Relaxed structures: MgSiN2

Biaxial strain was applied to MgSiN2 in the (010) plane. Positive strain is tensile. The atoms and the rest of the lattice relaxed, so that the only stress is the imposed one.

MgSiN2 (Pna21), +1% biaxial strain in the (010) plane, relaxed in PBEsol (VASP):
{"group": "Pna2_1", "cell": {"a": 5.329, "b": 6.416, "c": 5.044}, "sites": [["Mg", "4a", 0.0867, 0.6226, 0.9899], ["N", "4a", 0.0495, 0.096, 0.3458], ["N", "4a", 0.1112, 0.6551, 0.4101], ["Si", "4a", 0.0701, 0.1255, 0.0003]]}

MgSiN2 (Pna21), +2% biaxial strain in the (010) plane, relaxed in PBEsol (VASP):
{"group": "Pna2_1", "cell": {"a": 5.382, "b": 6.366, "c": 5.094}, "sites": [["Mg", "4a", 0.0891, 0.6224, 0.9912], ["N", "4a", 0.0502, 0.0964, 0.3441], ["N", "4a", 0.1136, 0.6548, 0.4102], ["Si", "4a", 0.0698, 0.1254, 0.0005]]}

MgSiN2 (Pna21), +3% biaxial strain in the (010) plane, relaxed in PBEsol (VASP):
{"group": "Pna2_1", "cell": {"a": 5.435, "b": 6.32, "c": 5.144}, "sites": [["Mg", "4a", 0.0913, 0.6222, 0.9922], ["N", "4a", 0.0508, 0.0967, 0.3425], ["N", "4a", 0.1158, 0.6546, 0.4105], ["Si", "4a", 0.0694, 0.1254, 0.0008]]}

MgSiN2 (Pna21), +3% biaxial strain in the (010) plane, other dimensions held, relaxed in PBEsol (VASP):
{"group": "Pna2_1", "cell": {"a": 5.435, "b": 6.47, "c": 5.144}, "sites": [["Mg", "4a", 0.0894, 0.6227, 0.9901], ["N", "4a", 0.0488, 0.0948, 0.3433], ["N", "4a", 0.1146, 0.6562, 0.412], ["Si", "4a", 0.0688, 0.1254, 0.0006]]}
